Tetragonal LaCo4B4 from first principles

The starting structure is Materials Project mp-1189727.

Method
VASP relaxed the atoms and the lattice in PBE, with PBE PAW potentials (B, Co, La), a 520 eV cutoff, Gaussian smearing of 0.1 eV and 4×4×7 k-points along the computed cell's own vectors. The spins are collinear and spin–orbit coupling is left out, so no moment has an orbital part. An atom's moment is the part within a sphere round it, so the atoms' moments needn't add up to the cell's.

Computing times, on virtual CPUs of a shared Intel Xeon server
Method | k-points | Work | Runs | Total CPU time
PBE (VASP) | 4×4×7 | 1 cell of 18 atoms, relaxed | 4 | 50 min
A total includes any relaxation, mostly from another method's geometry, and further runs for band edges, spin states, other properties or references, whose cells and meshes can differ.

The PBE formation energy is against the pure elements, each relaxed by the same method, and has no fitted corrections. In a test on known compounds, such values lay typically 0.05 eV per atom from measured enthalpies, and over 0.18 in one case of ten. It doesn't show whether the crystal is stable against other compounds.

Results
Property | Method and value
Net spin moment of the 18-atom cell | PBE gives 0.00 μB
Formation energy | PBE gives −0.447 eV/atom
Volume | PBE gives 10.68 Å³ per atom

In PBE the state given has no atom with a moment of 0.1 μB or more, and no gap or one of under 0.1 eV. Its spins started with sizes of 2.5 μB on Co. The crystal was first relaxed from a start with parallel spins, and two other patterns of signs were then tried at that geometry. Both ended with much the same moments as the first. An order that wasn't tried may lie lower. The relaxation kept the symmetry of the atoms and their starting spins. Any distortions of under 0.02 Å were then averaged out.

Structure
The crystal is tetragonal (P42/n). Its 18-atom cell in fractional coordinates:
a, b, c = 7.115, 7.115, 3.797 Å; α, β, γ = 90°, 90°, 90°
B 0.7974 0.6617 0.104
B 0.2026 0.3383 0.104
B 0.8383 0.2974 0.604
B 0.1617 0.7026 0.604
B 0.7026 0.8383 0.396
B 0.2974 0.1617 0.396
B 0.6617 0.2026 0.896
B 0.3383 0.7974 0.896
Co 0.3841 0.1417 0.8941
Co 0.6159 0.8583 0.8941
Co 0.3583 0.8841 0.3941
Co 0.6417 0.1159 0.3941
Co 0.1159 0.3583 0.6059
Co 0.8841 0.6417 0.6059
Co 0.1417 0.6159 0.1059
Co 0.8583 0.3841 0.1059
La 0 0 0
La 0.5 0.5 0.5

Spin moments in μB, in the same order of atoms:
PBE: 0.00 0.00 0.00 0.00 0.00 0.00 0.00 0.00 0.00 0.00 0.00 0.00 0.00 0.00 0.00 0.00 0.00 0.00